Relaxed structures: Nb3S4

The amount of C in Nb3S4 was varied, by putting it in place of one S atom (4-fold site) in cells of 28 and 14 atoms. In each cell the atoms and the lattice relaxed.

Nb3S4 (P63/m), relaxed in r2SCAN+SOC:
{"group": "P6_3/m", "cell": {"a": 9.621, "c": 3.401}, "sites": [["Nb", "6h", 0.1128, 0.4855, 0.75], ["S", "2c", "1/3", "2/3", 0.25], ["S", "6h", 0.057, 0.7111, 0.75]]}

Nb3S4 (P63/m), relaxed in HSE12:
{"group": "P6_3/m", "cell": {"a": 9.589, "c": 3.353}, "sites": [["Nb", "6h", 0.1102, 0.4847, 0.75], ["S", "2c", "1/3", "2/3", 0.25], ["S", "6h", 0.0591, 0.7127, 0.75]]}

C substituting for S (4-fold site) in Nb3S4 (P63/m), 6.25% C, relaxed in r2SCAN:
28
Lattice="0 0 -6.7456 9.7383 0.0684 0 -4.9288 -8.3358 0" pbc="T T T"
S 1.718 -7.85 -5.902
Nb -0.736 -7.404 -5.902
S -2.924 -5.965 -5.902
Nb 1.953 -5.204 -5.902
Nb -1.306 -4.097 -5.902
S 1.078 -2.872 -5.902
S 4.831 -2.759 -5.902
S -0.001 -5.553 -4.225
S 3.72 -5.447 -4.21
Nb 6.081 -4.314 -4.157
Nb 2.88 -3.098 -4.248
S 7.674 -2.419 -4.215
Nb 5.503 -0.89 -4.221
S 3.052 -0.425 -4.209
S 1.682 -7.834 -2.53
Nb -0.745 -7.351 -2.53
C -2.761 -5.306 -2.53
Nb 1.928 -5.198 -2.53
Nb -1.148 -4.042 -2.53
S 1.148 -2.821 -2.53
S 4.799 -2.749 -2.53
Nb 6.081 -4.314 -0.902
S 3.052 -0.425 -0.851
S -0.001 -5.553 -0.834
S 3.72 -5.447 -0.85
Nb 2.88 -3.098 -0.812
S 7.674 -2.419 -0.844
Nb 5.503 -0.89 -0.838

C substituting for S (4-fold site) in Nb3S4 (P63/m), 6.25% C, relaxed in PBEsol:
28
Lattice="0 0 -6.703 9.5755 0.1058 0 -4.8795 -8.1955 0" pbc="T T T"
S 1.66 -7.71 -5.865
Nb -0.78 -7.227 -5.865
S -2.899 -5.843 -5.865
Nb 1.885 -5.13 -5.865
Nb -1.25 -4.011 -5.865
S 1.054 -2.794 -5.865
S 4.763 -2.713 -5.865
S -0.018 -5.441 -4.204
S 3.642 -5.346 -4.177
Nb 2.847 -2.993 -4.225
S 7.551 -2.314 -4.19
Nb 5.404 -0.897 -4.203
S 2.972 -0.392 -4.186
Nb 5.969 -4.207 -4.094
S 1.571 -7.68 -2.514
Nb -0.844 -7.131 -2.514
C -2.708 -5.336 -2.514
Nb 1.849 -5.121 -2.514
Nb -1.12 -3.956 -2.514
S 1.122 -2.747 -2.514
S 4.707 -2.68 -2.514
S 3.642 -5.346 -0.851
Nb 5.969 -4.207 -0.934
S -0.018 -5.441 -0.823
Nb 2.847 -2.993 -0.802
S 7.551 -2.314 -0.837
Nb 5.404 -0.897 -0.824
S 2.972 -0.392 -0.841

C substituting for S (4-fold site) in Nb3S4 (P63/m), 6.25% C, relaxed in r2SCAN+SOC:
28
Lattice="0 0 -6.742 9.741 0.0659 0 -4.928 -8.3393 0" pbc="T T T"
S 1.721 -7.855 -5.899
Nb -0.733 -7.409 -5.899
S -2.922 -5.969 -5.899
Nb 1.955 -5.208 -5.899
Nb -1.306 -4.1 -5.899
S 1.079 -2.875 -5.899
S 4.833 -2.761 -5.899
S 0 -5.557 -4.223
S 3.722 -5.451 -4.208
Nb 6.081 -4.317 -4.159
Nb 2.882 -3.102 -4.246
S 7.676 -2.422 -4.213
Nb 5.505 -0.891 -4.217
S 3.053 -0.427 -4.207
S 1.686 -7.838 -2.528
Nb -0.742 -7.358 -2.528
C -2.758 -5.302 -2.528
Nb 1.929 -5.2 -2.528
Nb -1.147 -4.045 -2.528
S 1.15 -2.822 -2.528
S 4.8 -2.752 -2.528
Nb 6.081 -4.317 -0.898
S 0 -5.557 -0.833
S 3.722 -5.451 -0.849
Nb 2.882 -3.102 -0.811
S 7.676 -2.422 -0.844
Nb 5.505 -0.891 -0.839
S 3.053 -0.427 -0.85

C substituting for S (4-fold site) in Nb3S4 (P63/m), 6.25% C, relaxed in HSE06:
28
Lattice="0 0 -6.6723 9.7078 0.0512 0 -4.8988 -8.3134 0" pbc="T T T"
S 1.725 -7.833 -5.838
Nb -0.71 -7.401 -5.838
S -2.899 -5.956 -5.838
Nb 1.955 -5.196 -5.838
Nb -1.311 -4.09 -5.838
S 1.073 -2.884 -5.838
S 4.821 -2.756 -5.838
S 0.008 -5.55 -4.181
S 3.718 -5.438 -4.166
Nb 2.873 -3.108 -4.205
S 7.643 -2.428 -4.168
Nb 5.49 -0.89 -4.165
S 3.053 -0.446 -4.164
Nb 6.056 -4.307 -4.132
S 1.702 -7.81 -2.502
Nb -0.71 -7.359 -2.502
C -2.726 -5.255 -2.502
Nb 1.934 -5.185 -2.502
Nb -1.143 -4.037 -2.502
S 1.15 -2.822 -2.502
S 4.783 -2.754 -2.502
Nb 6.056 -4.307 -0.872
S 0.008 -5.55 -0.823
S 3.718 -5.438 -0.838
Nb 2.873 -3.108 -0.8
S 7.643 -2.428 -0.836
Nb 5.49 -0.89 -0.84
S 3.053 -0.446 -0.84

C substituting for S (4-fold site) in Nb3S4 (P63/m), 6.25% C, relaxed in HSE12:
28
Lattice="0 0 -6.6552 9.712 0.0441 0 -4.8948 -8.3218 0" pbc="T T T"
S 1.732 -7.839 -5.823
Nb -0.699 -7.421 -5.823
S -2.9 -5.968 -5.823
Nb 1.964 -5.198 -5.823
Nb -1.325 -4.097 -5.823
S 1.069 -2.897 -5.823
S 4.826 -2.761 -5.823
S 0.011 -5.56 -4.171
S 3.727 -5.445 -4.156
Nb 2.871 -3.123 -4.199
S 7.643 -2.44 -4.157
Nb 5.493 -0.885 -4.152
S 3.06 -0.456 -4.154
Nb 6.059 -4.318 -4.13
S 1.716 -7.816 -2.496
Nb -0.695 -7.384 -2.496
C -2.719 -5.239 -2.496
Nb 1.947 -5.185 -2.496
Nb -1.145 -4.04 -2.496
S 1.154 -2.829 -2.496
S 4.787 -2.762 -2.496
Nb 6.059 -4.318 -0.862
S 0.011 -5.56 -0.82
S 3.727 -5.445 -0.835
Nb 2.871 -3.123 -0.792
S 7.643 -2.44 -0.835
Nb 5.493 -0.885 -0.84
S 3.06 -0.456 -0.837

C substituting for S (4-fold site) in Nb3S4 (P63/m), 12.5% C, relaxed in r2SCAN:
14
Lattice="0 0 -3.3879 9.7095 0.2128 0 -5.0417 -8.2344 0" pbc="T T T"
S 1.471 -7.705 -2.541
Nb -0.957 -7.114 -2.541
C -2.807 -5.404 -2.541
Nb 1.891 -5.119 -2.541
Nb -1.184 -3.96 -2.541
S 1.079 -2.75 -2.541
S 4.742 -2.666 -2.541
S -0.034 -5.413 -0.847
S 3.672 -5.35 -0.847
Nb 6.124 -4.323 -0.847
Nb 2.834 -2.985 -0.847
S 7.54 -2.274 -0.847
Nb 5.368 -0.806 -0.847
S 2.936 -0.281 -0.847

C substituting for S (4-fold site) in Nb3S4 (P63/m), 12.5% C, relaxed in PBEsol:
14
Lattice="0 0 -3.3143 9.5945 0.2705 0 -5.0316 -8.2018 0" pbc="T T T"
S 1.356 -7.613 -2.486
Nb -1.1 -7.015 -2.486
C -2.716 -5.456 -2.486
Nb 1.832 -5.059 -2.486
Nb -1.191 -3.918 -2.486
S 1.053 -2.701 -2.486
S 4.706 -2.645 -2.486
S -0.068 -5.367 -0.829
S 3.624 -5.303 -0.829
Nb 6.018 -4.217 -0.829
Nb 2.821 -2.928 -0.829
S 7.439 -2.167 -0.829
Nb 5.294 -0.82 -0.829
S 2.872 -0.311 -0.829

C substituting for S (4-fold site) in Nb3S4 (P63/m), 12.5% C, relaxed in r2SCAN+SOC:
14
Lattice="0 0 -3.3884 9.7106 0.2092 0 -5.0392 -8.2336 0" pbc="T T T"
S 1.477 -7.707 -2.541
Nb -0.951 -7.118 -2.541
C -2.809 -5.399 -2.541
Nb 1.892 -5.122 -2.541
Nb -1.183 -3.962 -2.541
S 1.08 -2.752 -2.541
S 4.743 -2.667 -2.541
S -0.033 -5.415 -0.847
S 3.674 -5.352 -0.847
Nb 6.123 -4.324 -0.847
Nb 2.835 -2.986 -0.847
S 7.543 -2.277 -0.847
Nb 5.37 -0.808 -0.847
S 2.937 -0.282 -0.847

C substituting for S (4-fold site) in Nb3S4 (P63/m), 12.5% C, relaxed in HSE06:
14
Lattice="0 0 -3.3509 9.6945 0.1975 0 -5.0216 -8.201 0" pbc="T T T"
S 1.491 -7.673 -2.513
Nb -0.922 -7.115 -2.513
C -2.804 -5.366 -2.513
Nb 1.896 -5.097 -2.513
Nb -1.178 -3.958 -2.513
S 1.069 -2.751 -2.513
S 4.734 -2.664 -2.513
S -0.024 -5.407 -0.838
S 3.672 -5.326 -0.838
Nb 6.115 -4.297 -0.838
Nb 2.824 -2.986 -0.838
S 7.528 -2.277 -0.838
Nb 5.367 -0.805 -0.838
S 2.945 -0.304 -0.838

C substituting for S (4-fold site) in Nb3S4 (P63/m), 12.5% C, relaxed in HSE12:
14
Lattice="0 0 -3.3435 9.701 0.1919 0 -5.0202 -8.2043 0" pbc="T T T"
S 1.503 -7.675 -2.508
Nb -0.908 -7.135 -2.508
C -2.811 -5.354 -2.508
Nb 1.905 -5.094 -2.508
Nb -1.183 -3.968 -2.508
S 1.066 -2.758 -2.508
S 4.734 -2.666 -2.508
S -0.02 -5.414 -0.836
S 3.679 -5.329 -0.836
Nb 6.116 -4.294 -0.836
Nb 2.822 -2.999 -0.836
S 7.535 -2.285 -0.836
Nb 5.374 -0.802 -0.836
S 2.953 -0.313 -0.836
